Fe2RhNi5 (Pmmm)

This crystal was derived from Fe2CoNi5 (Pmmm; itself made from Ni3Fe by substitution) by replacing Co by Rh.

Method
PBE: plane-wave DFT, gave the structure
SevenNet-0: machine-learned potential, relaxed for itself

Computing times, on virtual CPUs of a shared Intel Xeon (Granite Rapids) server
Method | k-points | Work | Runs | Total CPU time
PBE | 11×11×6 | 6 cells of 8 atoms, relaxed | 44 | 2.6 h
SevenNet-0 | n/a | 6 cells of 8 atoms, relaxed, some with phonons and elastic constants | 199 | 1.9 min
This crystal was computed as one of a series. A total includes any relaxation, mostly from another method's geometry, and further runs for band edges, spin states, other properties or references, whose cells and meshes can differ.

The density of states is a broadened average over interpolated bands, and can be 20% or more from the value at the Fermi level itself. Bulk Fe2RhNi5 was computed with parallel spins. At its relaxed geometry under PBE, the lower of two antiparallel starts ends about 25 meV per magnetic atom higher, and no other order was tried.

Structure
The crystal is orthorhombic, Pmmm (No. 47), with a = 3.585 Å, b = 3.630 Å, c = 7.154 Å. Its sites are Fe 2q (0, 0, 0.257); Rh 1b (1/2, 0, 0); Ni 1d (1/2, 0, 1/2), 1g (0, 1/2, 1/2), 2t (1/2, 1/2, 0.257), 1e (0, 1/2, 0).

Properties
Formation energy (eV/atom): PBE gives −0.077, SevenNet-0 gives −0.012
Spin moment per atom (μB): PBE gives 1.24
Volume per atom (Å³): PBE gives 11.64, SevenNet-0 gives 11.51
Bulk modulus (GPa): SevenNet-0 gives 174
Density of states at E_F (states/eV per atom): PBE gives 0.72

It has no band gap in PBE, and the states at the Fermi level are mainly Ni d.

Stability
At 0 K, SevenNet-0 finds no imaginary vibration in a supercell of 32 atoms.